Relaxed structures: Ca3RhIn3Ge2

Films of Ca3RhIn3Ge2 with (10-10) faces were cut to different thicknesses. Each has the bulk's composition, and bare surfaces. Indices refer to the conventional cell of the ordered crystal (P-62m). The in-plane lattice was held at the bulk's, and all atoms relaxed.

Ca3RhIn3Ge2 (P-62m), relaxed in PBEsol:
{"group": "P-62m", "cell": {"a": 7.308, "c": 4.321}, "sites": [["Ca", "3f", 0, 0.5864, 0], ["Ge", "2d", "1/3", "2/3", 0.5], ["In", "3g", 0, 0.2436, 0.5], ["Rh", "1a", 0, 0, 0]]}

Ca3RhIn3Ge2 (P-62m), relaxed in r2SCAN+D3(BJ):
{"group": "P-62m", "cell": {"a": 7.315, "c": 4.338}, "sites": [["Ca", "3f", 0, 0.5859, 0], ["Ge", "2d", "1/3", "2/3", 0.5], ["In", "3g", 0, 0.2437, 0.5], ["Rh", "1a", 0, 0, 0]]}

The (10-10) surface of Ca3RhIn3Ge2 (P-62m), 6.3 Å film, relaxed in r2SCAN:
9
Lattice="4.367 0 0 0 7.3627 0 0 0 18.235" pbc="T T F"
Ca 0 5.248 6.531
Ge 2.184 7.306 6.87
In 2.184 2.708 7.539
Ca 0 0.697 9.117
Rh 0 3.69 9.117
In 2.184 5.586 9.117
In 2.184 2.708 10.696
Ge 2.184 7.306 11.365
Ca 0 5.248 11.704

The (10-10) surface of Ca3RhIn3Ge2 (P-62m), 6.3 Å film, relaxed in PBEsol:
9
Lattice="4.3208 0 0 0 7.3083 0 0 0 18.235" pbc="T T F"
Ca 0 5.185 6.561
Ge 2.16 7.265 6.852
In 2.16 2.691 7.553
Ca 0 0.686 9.117
Rh 0 3.679 9.117
In 2.16 5.548 9.117
In 2.16 2.691 10.682
Ge 2.16 7.265 11.383
Ca 0 5.185 11.674

The (10-10) surface of Ca3RhIn3Ge2 (P-62m), 6.3 Å film, relaxed in r2SCAN+D3(BJ):
9
Lattice="4.3389 0 0 0 7.3143 0 0 0 18.235" pbc="T T F"
Ca 0 5.202 6.521
Ge 2.169 7.264 6.865
In 2.169 2.692 7.533
Ca 0 0.691 9.117
Rh 0 3.672 9.117
In 2.169 5.548 9.117
In 2.169 2.692 10.702
Ge 2.169 7.264 11.37
Ca 0 5.202 11.714

The (10-10) surface of Ca3RhIn3Ge2 (P-62m), 12.7 Å film, relaxed in r2SCAN:
18
Lattice="4.367 0 0 0 7.3627 0 0 0 24.5631" pbc="T T F"
Ca 0 5.31 6.529
Ge 2.184 7.289 6.977
In 2.184 2.668 7.572
Rh 0 3.678 9.006
Ca 0 0.661 9.102
In 2.184 5.51 9.089
In 2.184 2.822 10.633
Ge 2.184 7.36 11.262
Ca 0 5.197 11.7
Ca 0 1.515 12.863
Ge 2.184 3.678 13.302
In 2.184 6.504 13.93
In 2.184 1.829 15.475
Ca 0 4.343 15.461
Rh 0 7.359 15.557
In 2.184 6.349 16.991
Ge 2.184 3.608 17.587
Ca 0 1.629 18.034

The (10-10) surface of Ca3RhIn3Ge2 (P-62m), 12.7 Å film, relaxed in PBEsol:
18
Lattice="4.3208 0 0 0 7.3083 0 0 0 24.5631" pbc="T T F"
Ca 0 5.23 6.576
Ge 2.16 7.244 6.972
In 2.16 2.651 7.598
Rh 0 3.663 9.043
Ca 0 0.654 9.126
In 2.16 5.475 9.111
In 2.16 2.798 10.646
Ge 2.16 0.005 11.268
Ca 0 5.167 11.707
Ca 0 1.513 12.856
Ge 2.16 3.659 13.295
In 2.16 6.452 13.918
Ca 0 4.308 15.437
Rh 0 0.009 15.52
In 2.16 1.821 15.452
In 2.16 6.305 16.965
Ge 2.16 3.59 17.591
Ca 0 1.576 17.987

The (10-10) surface of Ca3RhIn3Ge2 (P-62m), 12.7 Å film, relaxed in r2SCAN+D3(BJ):
18
Lattice="4.3389 0 0 0 7.3143 0 0 0 24.5631" pbc="T T F"
Ca 0 5.259 6.538
Ge 2.169 7.248 6.982
In 2.169 2.655 7.575
Rh 0 3.658 9.034
Ca 0 0.654 9.119
In 2.169 5.478 9.103
In 2.169 2.798 10.642
Ge 2.169 7.313 11.266
Ca 0 5.166 11.708
Ca 0 1.508 12.855
Ge 2.169 3.656 13.297
In 2.169 6.455 13.921
Ca 0 4.311 15.444
Rh 0 0.001 15.529
In 2.169 1.821 15.46
In 2.169 6.312 16.988
Ge 2.169 3.591 17.581
Ca 0 1.602 18.026

The (10-10) surface of Ca3RhIn3Ge2 (P-62m), 19.0 Å film, relaxed in r2SCAN:
27
Lattice="4.367 0 0 0 7.3627 0 0 0 30.8913" pbc="T T F"
Ca 0 5.301 6.516
Ge 2.184 7.304 6.964
In 2.184 2.693 7.53
Rh 0 3.683 9.04
Ca 0 0.664 9.078
In 2.184 5.51 9.077
In 2.184 2.806 10.616
Ge 2.184 7.355 11.246
Ca 0 5.201 11.703
Ca 0 1.513 12.831
Ge 2.184 3.684 13.315
In 2.184 6.457 13.908
Rh 0 0.006 15.446
In 2.184 1.786 15.446
Ca 0 4.307 15.446
In 2.184 6.457 16.983
Ge 2.184 3.684 17.576
Ca 0 1.513 18.06
Ca 0 5.201 19.188
Ge 2.184 7.355 19.645
In 2.184 2.806 20.275
Ca 0 0.664 21.813
In 2.184 5.51 21.814
Rh 0 3.683 21.851
In 2.184 2.693 23.361
Ge 2.184 7.304 23.927
Ca 0 5.301 24.376

The (10-10) surface of Ca3RhIn3Ge2 (P-62m), 19.0 Å film, relaxed in PBEsol:
27
Lattice="4.3208 0 0 0 7.3083 0 0 0 30.8913" pbc="T T F"
Ca 0 5.223 6.583
Ge 2.16 7.256 6.984
In 2.16 2.675 7.582
Ca 0 0.656 9.124
Rh 0 3.665 9.089
In 2.16 5.473 9.12
In 2.16 2.782 10.651
Ge 2.16 7.305 11.269
Ca 0 5.168 11.729
Ca 0 1.505 12.847
Ge 2.16 3.659 13.331
In 2.16 6.414 13.912
Rh 0 0.004 15.446
In 2.16 1.776 15.446
Ca 0 4.282 15.446
In 2.16 6.414 16.979
Ge 2.16 3.659 17.56
Ca 0 1.505 18.045
Ca 0 5.168 19.162
Ge 2.16 7.305 19.622
In 2.16 2.782 20.24
Ca 0 0.656 21.767
Rh 0 3.665 21.803
In 2.16 5.473 21.772
In 2.16 2.675 23.309
Ge 2.16 7.256 23.907
Ca 0 5.223 24.308

The (10-10) surface of Ca3RhIn3Ge2 (P-62m), 19.0 Å film, relaxed in r2SCAN+D3(BJ):
27
Lattice="4.3389 0 0 0 7.3143 0 0 0 30.8913" pbc="T T F"
Ca 0 5.252 6.541
Ge 2.169 7.262 6.987
In 2.169 2.677 7.557
Ca 0 0.656 9.115
Rh 0 3.663 9.079
In 2.169 5.478 9.109
In 2.169 2.783 10.645
Ge 2.169 7.309 11.267
Ca 0 5.169 11.728
Ca 0 1.505 12.844
Ge 2.169 3.659 13.327
In 2.169 6.413 13.913
Rh 0 0.005 15.446
In 2.169 1.778 15.446
Ca 0 4.276 15.446
In 2.169 6.413 16.978
Ge 2.169 3.659 17.564
Ca 0 1.505 18.047
Ca 0 5.169 19.163
Ge 2.169 7.309 19.624
In 2.169 2.783 20.246
Ca 0 0.656 21.776
Rh 0 3.663 21.812
In 2.169 5.478 21.782
In 2.169 2.677 23.334
Ge 2.169 7.262 23.904
Ca 0 5.252 24.35
